Relaxed structures: GaBiV2O8

In GaBiV2O8, a fraction x of the Ga atoms was replaced by Al. Every composition used one cell of 24 atoms with 2 of these sites, and the atoms and the lattice relaxed.

AlGaBi2V4O16 (P1), relaxed in PBEsol (VASP):
24
Lattice="4.762 0.4227 0.0184 0.5066 5.8424 0.2929 -0.3453 0.473 9.8734" pbc="T T T"
O 1.611 3.649 0.295
O 1.492 0.924 0.728
V 2.317 2.215 1.36
Bi 5.061 5.184 1.809
O 3.542 1.467 2.379
O 3.194 4.194 2.483
O 1.046 2.742 2.709
O 1.364 5.696 3.617
Al 0.038 1.518 3.651
V 2.654 4.524 4.12
O 3.455 2.804 4.641
O 3.845 5.429 4.84
O 1.086 1.383 5.25
O 1.522 3.96 5.518
V 2.276 2.245 6.023
Ga 4.875 5.198 6.544
O 3.565 1.091 6.586
O 3.823 3.94 7.49
O 1.676 2.552 7.649
O 1.411 5.309 7.856
Bi -0.122 1.526 8.393
V 2.604 4.494 8.872
O 3.458 5.768 9.501
O 3.285 3.048 9.902

AlBiV2O8 (P-1), relaxed in PBEsol (VASP):
{"group": "P-1", "cell": {"a": 4.753, "b": 5.872, "c": 9.859, "alpha": 95.77, "beta": 91.53, "gamma": 100.37}, "sites": [["Al", "2i", 0.0094, 0.7698, 0.3622], ["Bi", "2i", 0.013, 0.8068, 0.8425], ["O", "2i", 0.1919, 0.5649, 0.2606], ["O", "2i", 0.2086, 0.0677, 0.3396], ["O", "2i", 0.2445, 0.8262, 0.5276], ["O", "2i", 0.2597, 0.179, 0.766], ["O", "2i", 0.2752, 0.3928, 0.0103], ["O", "2i", 0.286, 0.3878, 0.543], ["O", "2i", 0.3026, 0.8665, 0.0671], ["O", "2i", 0.3823, 0.6588, 0.7661], ["V", "2i", 0.457, 0.6615, 0.1251], ["V", "2i", 0.4899, 0.7038, 0.6005]]}
